Relaxed structures: BP

One point defect at a time was put into BP: B vacancy; P-on-B antisite; P interstitial. The perfect cell has 36 atoms. Its lattice was held, and the atoms relaxed.

A neutral B vacancy in BP (P63mc), 36-atom cell, spin-polarized, relaxed in r2SCAN (VASP):
{"group": "R3m", "cell": {"a": 9.563, "c": 15.87}, "sites": [["B", "3a", 0, 0, 0.3886], ["B", "3a", 0, 0, 0.7216], ["B", "9b", 0.2212, 0.1106, 0.8887], ["B", "9b", 0.2217, 0.4434, 0.8886], ["B", "9b", 0.2221, 0.4442, 0.2219], ["B", "18c", 0.0003, 0.3318, 0.055], ["P", "3a", 0, 0, 0.2642], ["P", "3a", 0, 0, 0.5971], ["P", "3a", 0, 0, 0.9304], ["P", "9b", 0.2202, 0.4404, 0.7654], ["P", "9b", 0.2214, 0.1107, 0.7643], ["P", "9b", 0.2222, 0.4443, 0.0974], ["P", "18c", 0.0005, 0.3334, 0.5973]]}

A neutral B vacancy in BP (P63mc), 36-atom cell, spin-polarized, relaxed in PBEsol (GPAW) (doubtful):
{"group": "R3m", "cell": {"a": 9.543, "c": 15.832}, "sites": [["B", "3a", 0, 0, 0.3886], ["B", "3a", 0, 0, 0.7214], ["B", "9b", 0.2201, 0.11, 0.8886], ["B", "9b", 0.2218, 0.4436, 0.8885], ["B", "9b", 0.2221, 0.4442, 0.2218], ["B", "18c", 0.0004, 0.3313, 0.0549], ["P", "3a", 0, 0, 0.2645], ["P", "3a", 0, 0, 0.597], ["P", "3a", 0, 0, 0.9337], ["P", "9b", 0.2211, 0.1105, 0.7645], ["P", "9b", 0.2221, 0.4441, 0.7651], ["P", "9b", 0.2222, 0.4443, 0.0973], ["P", "18c", 0.0008, 0.3336, 0.5971]]}

A neutral P-on-B antisite in BP (P63mc), 36-atom cell, relaxed in r2SCAN (VASP):
{"group": "R3m", "cell": {"a": 9.563, "c": 15.87}, "sites": [["B", "3a", 0, 0, 0.3879], ["B", "3a", 0, 0, 0.7219], ["B", "9b", 0.2205, 0.441, 0.8903], ["B", "9b", 0.2208, 0.4415, 0.5544], ["B", "9b", 0.2221, 0.111, 0.5553], ["B", "18c", 0.0009, 0.3361, 0.0549], ["P", "3a", 0, 0, 0.0568], ["P", "3a", 0, 0, 0.2623], ["P", "3a", 0, 0, 0.5971], ["P", "3a", 0, 0, 0.9219], ["P", "9b", 0.2095, 0.4189, 0.7678], ["P", "9b", 0.2221, 0.4442, 0.4303], ["P", "9b", 0.2222, 0.1111, 0.4307], ["P", "18c", 0.0004, 0.3342, 0.2644]]}

A neutral P-on-B antisite in BP (P63mc), 36-atom cell, relaxed in PBEsol (GPAW):
{"group": "R3m", "cell": {"a": 9.543, "c": 15.832}, "sites": [["B", "3a", 0, 0, 0.3878], ["B", "3a", 0, 0, 0.7219], ["B", "9b", 0.2205, 0.441, 0.8905], ["B", "9b", 0.2207, 0.4414, 0.5544], ["B", "9b", 0.222, 0.111, 0.5553], ["B", "18c", 0.0013, 0.3363, 0.0548], ["P", "3a", 0, 0, 0.0572], ["P", "3a", 0, 0, 0.2622], ["P", "3a", 0, 0, 0.5971], ["P", "3a", 0, 0, 0.921], ["P", "9b", 0.2087, 0.4174, 0.7683], ["P", "9b", 0.222, 0.111, 0.4307], ["P", "9b", 0.2221, 0.4443, 0.4302], ["P", "18c", 0.0005, 0.3328, 0.5977]]}

A neutral P interstitial in BP (P63mc), 36-atom cell, relaxed in r2SCAN (VASP):
37
Lattice="4.7816 2.7607 -5.29 0 5.5213 5.29 4.7816 -2.7607 5.29" pbc="T T T"
P 3.164 1.832 -3.286
P 6.344 1.854 -3.279
P 4.76 4.588 -3.273
P 7.939 0.903 -0.656
P 4.796 0.965 -0.652
P 6.37 3.669 -0.651
P 4.768 6.443 -0.651
P 1.48 1.004 -0.644
P 3.194 3.684 -0.645
B 3.153 1.845 0.003
B 6.369 1.851 0.025
B 4.8 4.612 0.005
P 4.733 -0.948 1.959
P 3.172 1.81 1.961
P 6.357 1.824 2.004
P 1.56 4.603 1.962
P 4.814 4.62 1.961
P 7.965 4.567 2.011
B 4.757 0.874 2.646
B 3.217 3.697 2.585
B 1.583 0.921 2.674
B 7.953 0.911 2.673
B 6.376 3.663 2.671
B 4.767 6.451 2.671
P 3.983 2.96 4.374
P 2.962 4.731 4.375
P 4.797 0.78 4.646
P 6.42 3.671 4.638
B 4.72 -0.956 5.348
B 6.362 1.808 5.293
B 4.831 4.63 5.299
B 7.975 4.59 5.315
B 3.203 1.641 5.378
B 1.428 4.714 5.379
B 3.154 3.661 7.925
B 6.323 3.683 7.936
B 4.777 0.91 7.964

A neutral P interstitial in BP (P63mc), 36-atom cell, relaxed in PBEsol (GPAW):
37
Lattice="4.7717 2.7549 -5.2772 0 5.5099 5.2772 4.7717 -2.7549 5.2772" pbc="T T T"
P 3.156 1.827 -3.273
P 6.333 1.848 -3.272
P 4.745 4.576 -3.257
P 7.918 0.898 -0.652
P 6.357 3.663 -0.65
P 4.761 6.429 -0.65
P 1.468 1.008 -0.64
P 4.789 0.969 -0.648
P 3.186 3.676 -0.64
B 3.143 1.837 0.002
B 6.359 1.851 0.033
B 4.79 4.602 0.004
P 4.72 -0.948 1.952
P 3.163 1.802 1.956
P 6.342 1.82 2.005
P 1.552 4.592 1.956
P 4.804 4.61 1.955
P 7.948 4.561 2.005
B 4.745 0.872 2.644
B 3.206 3.687 2.574
B 1.578 0.917 2.669
B 7.933 0.907 2.674
B 6.361 3.655 2.667
B 4.755 6.436 2.667
P 4.008 2.947 4.331
P 2.967 4.753 4.332
P 4.788 0.767 4.638
P 6.414 3.663 4.629
B 4.696 -0.962 5.35
B 6.344 1.803 5.28
B 4.812 4.616 5.28
B 7.963 4.582 5.31
B 3.197 1.651 5.361
B 1.438 4.698 5.361
B 4.765 0.908 7.946
B 3.147 3.653 7.912
B 6.309 3.673 7.922
